Sr5CaN2Bi2 (I4/mmm)

This crystal was built from Ca3NBi (Pm-3m) by replacing 83.3% of the Ca by Sr in an ordered pattern.

How was it computed?
PBEsol: plane-wave DFT (VASP), gave the structure
PBE0: hybrid DFT (VASP), at the PBEsol geometry
PET-OMAD-S: machine-learned potential, relaxed for itself

Computing times, on virtual CPUs of a shared Intel Xeon server
Method | k-points | One run
PBEsol (VASP) | 5×5×5 | 4.1 min on 1 CPU
PBE0 (VASP) | 3×3×3 | 5 min on 12 CPUs
PET-OMAD-S | n/a | under 1 s on 1 CPU
One run is the wall time to compute the 10-atom cell from scratch, at fixed geometry with those k-points, plus any analysis of its bands, orbitals and charges, which differs between methods.

Spin-orbit coupling is left out of the properties listed below, though the crystal holds Bi. The thermal expansion is from quasi-harmonic theory to first order, for the perfect crystal. Against 85 measured crystals, PBEsol's mean coefficient was typically 8% off in insulators and 12% in metals, mostly too low, and one time in ten a quarter off or more. The phonons were computed in supercells, with k-meshes of their own. The learned potential's expansion is only a rough guide: typically 10% off PBEsol's, and at times a third or more.

Where are the atoms?
The crystal is tetragonal (I4/mmm). Its primitive cell in extended XYZ format, in Å:
10
Lattice="5.1782 0 5.0252 0 5.1782 5.0252 0 -5.1782 5.0252" pbc="T T T"
N 2.589 -2.589 7.618
N 2.589 2.589 7.458
Sr 2.589 0 2.513
Sr 2.589 0 7.538
Sr 0 2.589 2.513
Sr 0 -2.589 2.513
Sr 2.589 -2.589 5.025
Ca 2.589 2.589 5.025
Bi 0 0 0
Bi 0 0 5.025

What does the calculation predict?
Method | Band gap (eV) | Formation energy (eV/atom) | Volume per atom (Å³) | Mean linear thermal expansion coefficient at 300 K (10⁻⁶/K)
PBEsol | 0.10 | −0.974 | 26.95 | 13.5
PBE0 | 1.43 | n/a | n/a | n/a
PET-OMAD-S | n/a | −0.981 | 26.84 | 11.6

The PBEsol gap is so narrow that the bands may be crossed or inverted.

What is known of its stability?
At 0 K, PBEsol finds no imaginary vibration at the zone centre. Its PBEsol energy of mixing from Ca3NBi and Sr3NBi in the Pm-3m structure is +8 meV/atom.